Relaxed structures: FeI2

In FeI2, one Fe atom in 8 was replaced by Cr, Ag or In. All runs used one cell of 24 atoms, in which the atoms and the lattice relaxed.

Cr substituting for Fe in FeI2 (P-3m1), 1 in 8, spin-polarized, relaxed in rev-vdW-DF2 (VASP):
{"group": "P-3m1", "cell": {"a": 7.93, "c": 13.254}, "sites": [["Cr", "1a", 0, 0, 0], ["Fe", "1b", 0, 0, 0.5], ["Fe", "3e", 0, 0.5, 0], ["Fe", "3f", 0, 0.5, 0.5], ["I", "2d", "1/3", "2/3", 0.1214], ["I", "2d", "1/3", "2/3", 0.6229], ["I", "6i", 0.1641, 0.3282, 0.8791], ["I", "6i", 0.1668, 0.3337, 0.3782]]}

Ag substituting for Fe in FeI2 (P-3m1), 1 in 8, spin-polarized, relaxed in rev-vdW-DF2 (VASP):
{"group": "P-3m1", "cell": {"a": 8.0, "c": 13.204}, "sites": [["Ag", "1a", 0, 0, 0], ["Fe", "1b", 0, 0, 0.5], ["Fe", "3e", 0, 0.5, 0], ["Fe", "3f", 0, 0.5, 0.5], ["I", "2d", "1/3", "2/3", 0.1237], ["I", "2d", "1/3", "2/3", 0.6203], ["I", "6i", 0.1664, 0.3329, 0.378], ["I", "6i", 0.1741, 0.3482, 0.8758]]}

In substituting for Fe in FeI2 (P-3m1), 1 in 8, spin-polarized, relaxed in rev-vdW-DF2 (VASP):
{"group": "P-3m1", "cell": {"a": 8.044, "c": 13.266}, "sites": [["Fe", "1b", 0, 0, 0.5], ["Fe", "3e", 0, 0.5, 0], ["Fe", "3f", 0, 0.5, 0.5], ["I", "2d", "1/3", "2/3", 0.1202], ["I", "2d", "1/3", "2/3", 0.62], ["I", "6i", 0.1667, 0.3335, 0.3796], ["I", "6i", 0.174, 0.3481, 0.8746], ["In", "1a", 0, 0, 0]]}

In substituting for Fe in FeI2 (P-3m1), 1 in 8, spin-polarized, relaxed in r2SCAN+rVV10 (VASP):
{"group": "P-3m1", "cell": {"a": 8.102, "c": 13.427}, "sites": [["Fe", "1b", 0, 0, 0.5], ["Fe", "3e", 0, 0.5, 0], ["Fe", "3f", 0, 0.5, 0.5], ["I", "2d", "1/3", "2/3", 0.1188], ["I", "2d", "1/3", "2/3", 0.6188], ["I", "6i", 0.1668, 0.3336, 0.3814], ["I", "6i", 0.1716, 0.3432, 0.877], ["In", "1a", 0, 0, 0]]}
